Computed properties of HfZr2CN2 (Immm)

The starting structure is that of ZrN (Fm-3m), with 1/3 of the Zr replaced by Hf and 1/3 of the N replaced by C in one ordered arrangement.

How was it computed?
The geometry is from PBE (VASP, 520 eV cutoff) under symmetry constraints. Values from the machine-learned potential PET-MAD-S 1.6 follow a separate relaxation.

Computing times, on virtual CPUs of a shared server
Method | k-points | One run
PBE (VASP) | 12×12×12 | 5 min on 2 CPUs
PET-MAD-S 1.6 | n/a | under 1 s on 1 CPU
One run is the wall time to compute the 6-atom cell from scratch, at fixed geometry with those k-points, plus any analysis of its bands, orbitals and charges, which differs between methods.

The density of states is a broadened average over interpolated bands, and can be 20% or more from the value at the Fermi level itself. The formation energy's elemental references include diamond-cubic C.

Where are the atoms?
data_HfZr2CN2
_symmetry_space_group_name_H-M 'Immm'
_symmetry_Int_Tables_number 71
_cell_length_a 3.263
_cell_length_b 4.609
_cell_length_c 9.814
_cell_angle_alpha 90
_cell_angle_beta 90
_cell_angle_gamma 90
loop_
_atom_site_label
_atom_site_fract_x
_atom_site_fract_y
_atom_site_fract_z
C1 0 0 0
N1 0 0 0.3386
Zr1 0.5 0 0.1641
Hf1 0 0.5 0

What does the calculation predict?
Formation energy (eV/atom): PBE gives −1.543, PET-MAD-S 1.6 gives −1.729
Volume per atom (Å³): PBE gives 12.30, PET-MAD-S 1.6 gives 12.29
Bulk modulus (GPa): PET-MAD-S 1.6 gives 205
Density of states at E_F (states/eV per atom): PBE gives 0.27

It has no band gap in PBE, and the states at the Fermi level are mainly Zr d and Hf d.

What is known of its stability?
At 0 K, PET-MAD-S 1.6 finds no imaginary vibration in a supercell of 24 atoms.